Relaxed structures: MgCdTe2

In MgCdTe2, every Mg atom was replaced by Zn, Hg or Pb. Each began in the structure of MgCdTe2, and the atoms and the lattice relaxed within its symmetry.

MgCdTe2 (Pmc21), relaxed in r2SCAN (our DFT code):
{"group": "Pmc2_1", "cell": {"a": 4.61, "b": 7.957, "c": 7.532}, "sites": [["Cd", "2b", 0.5, 0.3327, 0.5013], ["Mg", "2a", 0, 0.167, 0.0001], ["Te", "2a", 0, 0.1632, 0.3721], ["Te", "2b", 0.5, 0.3298, 0.8791]]}

MgCdTe2 (Pmc21), relaxed in LDA (SIESTA):
{"group": "Pmc2_1", "cell": {"a": 4.547, "b": 7.841, "c": 7.412}, "sites": [["Cd", "2b", 0.5, 0.3333, 0.5006], ["Mg", "2a", 0, 0.1679, 0.0003], ["Te", "2a", 0, 0.1651, 0.3744], ["Te", "2b", 0.5, 0.3315, 0.8772]]}

ZnCdTe2 (Pmc21), relaxed in r2SCAN (our DFT code):
{"group": "Pmc2_1", "cell": {"a": 4.451, "b": 7.769, "c": 7.354}, "sites": [["Cd", "2b", 0.5, 0.3299, 0.5035], ["Te", "2a", 0, 0.152, 0.3609], ["Te", "2b", 0.5, 0.3214, 0.8888], ["Zn", "2a", 0, 0.1623, 0.9994]]}

ZnCdTe2 (Pmc21), relaxed in LDA (SIESTA):
{"group": "Pmc2_1", "cell": {"a": 4.396, "b": 7.645, "c": 7.239}, "sites": [["Cd", "2b", 0.5, 0.3293, 0.504], ["Te", "2a", 0, 0.1535, 0.362], ["Te", "2b", 0.5, 0.3234, 0.8882], ["Zn", "2a", 0, 0.1639, 0.9985]]}

HgCdTe2 (Pmc21), relaxed in r2SCAN (our DFT code):
{"group": "Pmc2_1", "cell": {"a": 4.641, "b": 8.02, "c": 7.61}, "sites": [["Cd", "2b", 0.5, 0.3332, 0.5006], ["Hg", "2a", 0, 0.1666, 0.0016], ["Te", "2a", 0, 0.1675, 0.376], ["Te", "2b", 0.5, 0.3337, 0.8744]]}

HgCdTe2 (Pmc21), relaxed in PBEsol (our DFT code):
{"group": "Pmc2_1", "cell": {"a": 4.595, "b": 7.94, "c": 7.536}, "sites": [["Cd", "2b", 0.5, 0.3333, 0.5007], ["Hg", "2a", 0, 0.1668, 0.0016], ["Te", "2a", 0, 0.1674, 0.376], ["Te", "2b", 0.5, 0.3336, 0.8743]]}

PbCdTe2 (Pmc21), unstable to distortion according to a learned potential, relaxed in PBEsol (our DFT code):
{"group": "Pmc2_1", "cell": {"a": 4.606, "b": 9.556, "c": 6.962}, "sites": [["Cd", "2b", 0.5, 0.3371, 0.4949], ["Pb", "2a", 0, 0.1734, 0.9619], ["Te", "2a", 0, 0.1835, 0.3988], ["Te", "2b", 0.5, 0.3747, 0.897]]}

PbCdTe2 (Pmc21), unstable to distortion according to a learned potential, relaxed in LDA (SIESTA):
{"group": "Pmc2_1", "cell": {"a": 4.561, "b": 9.547, "c": 6.79}, "sites": [["Cd", "2b", 0.5, 0.3363, 0.4931], ["Pb", "2a", 0, 0.1711, 0.9539], ["Te", "2a", 0, 0.1793, 0.4027], ["Te", "2b", 0.5, 0.3753, 0.903]]}
